Crystal record: MnCr2Se2O10 (C2/m)

The starting structure is that of AgCu2Se2O10 (C2/m), with Ag replaced by Mn, and Cu replaced by Cr.

Method
VASP relaxed the atoms and the lattice in PBE+U, with PBE PAW potentials (O, Cr_pv, Mn_pv, Se), a 520 eV cutoff, Gaussian smearing of 0.05 eV, U = 3.7 eV on Cr d, U = 3.9 eV on Mn d and 5×5×3 k-points along the computed cell's own vectors. r2SCAN was run once at that geometry, with no U, from the same starting spins. Its potential for Cr has the 3p shell in the core. The spins are collinear and spin–orbit coupling is left out, so no moment has an orbital part. An atom's moment is the part within a sphere round it, so the atoms' moments needn't add up to the cell's. In a test, such moments on V to Ni lay typically 0.2 to 0.4 μB from measured ordered moments. In a test, a search of spin orders like the one below ended with antiparallel spins for three in four known antiferromagnets, and with parallel ones for seven in eight ferromagnets.

Computing times, on virtual CPUs of a shared server
Method | k-points | Work | Runs | Total CPU time
PBE+U (VASP) | 5×5×3 | 1 cell of 15 atoms, relaxed | 10 | 2.9 h
r2SCAN (VASP) | 5×5×3 | 1 cell of 15 atoms, fixed geometry | 1 | 39 min
A total includes any relaxation, mostly from another method's geometry, and further runs for band edges, spin states, other properties or references, whose cells and meshes can differ.

A machine-learned potential finds that the relaxed structure, once disturbed, distorts and gains about 11 meV per atom or more. The atoms moved far, or the cell changed much in shape, as it relaxed. So its bonds may not be those of the starting structure. The PBE+U formation energy is against the pure elements, each relaxed by the same method but with no U on Cr or Mn. It includes the fitted corrections of Wang et al. (2021) that the Materials Project uses: −0.687 eV for each O, −1.999 eV for each Cr and −1.668 eV for each Mn. In a test on known compounds, such values lay typically 0.05 eV per atom from measured enthalpies, and over 0.18 in one case of ten. It doesn't show whether the crystal is stable against other compounds.

Structure
The crystal is monoclinic (C2/m). Its 15-atom cell in fractional coordinates:
a, b, c = 5.366, 5.366, 8.057 Å; α, β, γ = 103.13°, 103.13°, 67.12°
O 0.8454 0.8454 0.881
O 0.1546 0.1546 0.119
O 0.748 0.748 0.5296
O 0.252 0.252 0.4704
O 0.2464 0.7858 0.7033
O 0.7858 0.2464 0.7033
O 0.7536 0.2142 0.2967
O 0.2142 0.7536 0.2967
O 0.3232 0.3232 0.9115
O 0.6768 0.6768 0.0885
Cr 0 0.5 0
Cr 0.5 0 0
Mn 0.5 0.5 0.5
Se 0.9061 0.9061 0.6938
Se 0.0939 0.0939 0.3062

Spin moments in μB, in the same order of atoms:
PBE+U: 0.01 0.01 0.01 0.01 0.01 0.02 0.01 0.02 0.00 0.00 2.95 −2.94 4.64 0.02 0.02
r2SCAN: 0.01 0.01 0.01 0.01 0.01 0.04 0.01 0.04 0.00 0.00 2.89 −2.87 4.57 0.02 0.02

Results
Property | Method and value
Net spin moment of the 15-atom cell | PBE+U gives 5.00 μB, r2SCAN gives 5.00 μB
Formation energy | PBE+U gives −1.455 eV/atom
Volume | PBE+U gives 13.71 Å³ per atom

In PBE+U the state given has antiparallel spins that don't cancel, and a gap at the computed k-points. Its spins started with sizes of 4 μB on Cr and 5 μB on Mn. The crystal was first relaxed from a start with parallel spins, and two other patterns of signs were then tried at that geometry. The lower lay 2 meV per atom of Cr or Mn below the first state, so it was relaxed in its turn and is the one given. The first had parallel spins, with a net moment of 11.00 μB for this cell. So small a difference leaves the true order open. The relaxation kept the symmetry of the atoms and their starting spins. Any distortions of under 0.02 Å were then averaged out.